Relaxed structures: MoCo3

In MoCo3, a fraction x of the Mo atoms was replaced by W. Every composition used one cell of 8 atoms with 2 of these sites, and the atoms and the lattice relaxed.

MoWCo6 (Cmmm), spin-polarized, relaxed in r2SCAN (doubtful):
{"group": "Cmmm", "cell": {"a": 5.089, "b": 7.096, "c": 5.09}, "sites": [["Co", "2b", 0, 0.5, 0], ["Co", "2d", 0, 0, 0.5], ["Co", "8m", 0.25, 0.25, 0.2504], ["Mo", "2c", 0, 0.5, 0.5], ["W", "2a", 0, 0, 0]]}

WCo3 (I4/mmm), spin-polarized, relaxed in PBEsol:
{"group": "I4/mmm", "cell": {"a": 3.565, "c": 7.113}, "sites": [["Co", "2b", 0, 0, 0.5], ["Co", "4d", 0, 0.5, 0.25], ["W", "2a", 0, 0, 0]]}

WCo3 (started in I4/mmm), spin-polarized, relaxed in r2SCAN (doubtful):
{"group": "Fmmm", "cell": {"a": 5.093, "b": 5.094, "c": 7.097}, "sites": [["Co", "4b", 0, 0, 0.5], ["Co", "8f", 0.25, 0.25, 0.25], ["W", "4a", 0, 0, 0]]}
